Crystal record: Sn2GeS3Se3 (P31m)

This crystal was built from GeSSe (P3m1; itself made from SnSe2 by substitution) by replacing 66.7% of the Ge by Sn in an ordered pattern.

Method
Structure relaxed by PBE+D3(BJ) in a DFT program. Relaxed separately: the machine-learned potential PET-MAD-S 1.6+D3(BJ) and r2SCAN+D3(BJ)-ATM.

Computing times, on virtual CPUs of a shared Intel Xeon (Granite Rapids) server
Method | k-points | One run
PBE+D3(BJ) | 4×5×5 | 55 s on 1 CPU
r2SCAN+D3(BJ)-ATM | 4×5×5 | 40 s on 1 CPU
PET-MAD-S 1.6+D3(BJ) | n/a | under 1 s on 1 CPU
One run is the wall time to compute the 9-atom cell from scratch, at fixed geometry with those k-points, plus any analysis of its bands, orbitals and charges, which differs between methods.

The formation energy's elemental references include the S8 molecule.

Structure
data_Sn2GeS3Se3
_symmetry_space_group_name_H-M 'P31m'
_symmetry_Int_Tables_number 157
_cell_length_a 6.364
_cell_length_b 6.364
_cell_length_c 5.93
_cell_angle_alpha 90
_cell_angle_beta 90
_cell_angle_gamma 120
loop_
_atom_site_label
_atom_site_fract_x
_atom_site_fract_y
_atom_site_fract_z
S1 0 0.3153 0.2501
Sn1 0.3333 0.6667 0.0103
Ge1 0 0 0.004
Se1 0 0.6802 0.7417

Properties
Band gap (eV): PBE+D3(BJ) gives 0.54, r2SCAN+D3(BJ)-ATM gives 0.93
Formation energy (eV/atom): PBE+D3(BJ) gives −0.364, PET-MAD-S 1.6+D3(BJ) gives −0.404, r2SCAN+D3(BJ)-ATM gives −0.399
Volume per atom (Å³): PBE+D3(BJ) gives 23.11, PET-MAD-S 1.6+D3(BJ) gives 23.45, r2SCAN+D3(BJ)-ATM gives 23.85
Bulk modulus (GPa): PBE+D3(BJ) gives 36, PET-MAD-S 1.6+D3(BJ) gives 36

In PBE+D3(BJ) the gap is indirect; the valence edge is mainly Se p and S p; the conduction edge is mainly Se p, S p and Sn s.

Stability
At 0 K, PBE+D3(BJ) finds no imaginary vibration at the zone centre. Its PBE+D3(BJ) energy of mixing from GeSSe and SnSSe in the P3m1 structure is +13 meV/atom.